Relaxed structures: Ni3Ir4

In Ni3Ir4, every Ni atom was replaced by Cu or Ru. Each began in the structure of Ni3Ir4, and the atoms and the lattice relaxed within its symmetry.

Ni3Ir4 (I4/mmm), relaxed in r2SCAN (VASP):
{"group": "I4/mmm", "cell": {"a": 2.697, "c": 24.535}, "sites": [["Ir", "4e", 0, 0, 0.1489], ["Ir", "4e", 0, 0, 0.4281], ["Ni", "2a", 0, 0, 0], ["Ni", "4e", 0, 0, 0.2812]]}

Cu3Ir4 (I4/mmm), relaxed in PBEsol (VASP):
{"group": "I4/mmm", "cell": {"a": 2.7, "c": 25.117}, "sites": [["Cu", "2a", 0, 0, 0], ["Cu", "4e", 0, 0, 0.2817], ["Ir", "4e", 0, 0, 0.1462], ["Ir", "4e", 0, 0, 0.4261]]}

Ru3Ir4 (I4/mmm), relaxed in r2SCAN (VASP):
{"group": "I4/mmm", "cell": {"a": 2.703, "c": 26.793}, "sites": [["Ir", "4e", 0, 0, 0.1442], ["Ir", "4e", 0, 0, 0.4294], ["Ru", "2a", 0, 0, 0], ["Ru", "4e", 0, 0, 0.2852]]}

Ru3Ir4 (I4/mmm), relaxed in PBEsol (VASP):
{"group": "I4/mmm", "cell": {"a": 2.689, "c": 26.642}, "sites": [["Ir", "4e", 0, 0, 0.1443], ["Ir", "4e", 0, 0, 0.4294], ["Ru", "2a", 0, 0, 0], ["Ru", "4e", 0, 0, 0.2851]]}

Ru3Ir4 (I4/mmm), held on the lattice of Ni3Ir4, relaxed in r2SCAN (VASP):
{"group": "I4/mmm", "cell": {"a": 2.697, "c": 24.536}, "sites": [["Ir", "4e", 0, 0, 0.1444], ["Ir", "4e", 0, 0, 0.4292], ["Ru", "2a", 0, 0, 0], ["Ru", "4e", 0, 0, 0.2845]]}

Ru3Ir4 (I4/mmm), held on the lattice of Ni3Ir4, relaxed in PBEsol (VASP):
{"group": "I4/mmm", "cell": {"a": 2.679, "c": 24.555}, "sites": [["Ir", "4e", 0, 0, 0.1444], ["Ir", "4e", 0, 0, 0.4292], ["Ru", "2a", 0, 0, 0], ["Ru", "4e", 0, 0, 0.2846]]}
